Relaxed structures: Ta6MnCoC8

Biaxial strain was applied to Ta6MnCoC8 in the (100) plane. Positive strain is tensile. Indices refer to the conventional cell of the ordered crystal (C2/m). The atoms and the rest of the lattice relaxed, so that the only stress is the imposed one.

Ta6MnCoC8 (C2/m), -1% biaxial strain in the (100) plane, relaxed in PBEsol (VASP):
{"group": "C2/m", "cell": {"a": 12.084, "b": 4.355, "c": 6.286, "beta": 105.12}, "sites": [["C", "8j", 0.1284, 0.3255, 0.0651], ["C", "8j", 0.1287, 0.3264, 0.5645], ["Co", "2c", 0, 0, 0.5], ["Mn", "2a", 0, 0, 0], ["Ta", "4i", 0.0001, 0.5, 0.2481], ["Ta", "4i", 0.1882, 0, 0.8441], ["Ta", "4i", 0.1882, 0, 0.3449]]}

Ta6MnCoC8 (C2/m), +1% biaxial strain in the (100) plane, relaxed in PBEsol (VASP):
{"group": "C2/m", "cell": {"a": 11.895, "b": 4.443, "c": 6.413, "beta": 105.7}, "sites": [["C", "8j", 0.1284, 0.3269, 0.0641], ["C", "8j", 0.1286, 0.3256, 0.5656], ["Co", "2a", 0, 0, 0], ["Mn", "2c", 0, 0, 0.5], ["Ta", "4i", 0.0003, 0.5, 0.2529], ["Ta", "4i", 0.1869, 0, 0.3434], ["Ta", "4i", 0.1872, 0, 0.8444]]}

Ta6MnCoC8 (C2/m), +2% biaxial strain in the (100) plane, relaxed in PBEsol (VASP):
{"group": "C2/m", "cell": {"a": 11.81, "b": 4.487, "c": 6.477, "beta": 105.98}, "sites": [["C", "8j", 0.1282, 0.3271, 0.0641], ["C", "8j", 0.1287, 0.3256, 0.5657], ["Co", "2a", 0, 0, 0], ["Mn", "2c", 0, 0, 0.5], ["Ta", "4i", 0.0003, 0.5, 0.2533], ["Ta", "4i", 0.1863, 0, 0.3432], ["Ta", "4i", 0.1868, 0, 0.8441]]}

Ta6MnCoC8 (C2/m), +2% biaxial strain in the (100) plane, other dimensions held, relaxed in PBEsol (VASP):
{"group": "C2/m", "cell": {"a": 12.004, "b": 4.487, "c": 6.477, "beta": 105.71}, "sites": [["C", "8j", 0.1286, 0.3278, 0.0643], ["C", "8j", 0.1286, 0.3263, 0.5656], ["Co", "2a", 0, 0, 0], ["Mn", "2c", 0, 0, 0.5], ["Ta", "4i", 0.0002, 0.5, 0.2532], ["Ta", "4i", 0.1866, 0, 0.3432], ["Ta", "4i", 0.1869, 0, 0.8443]]}
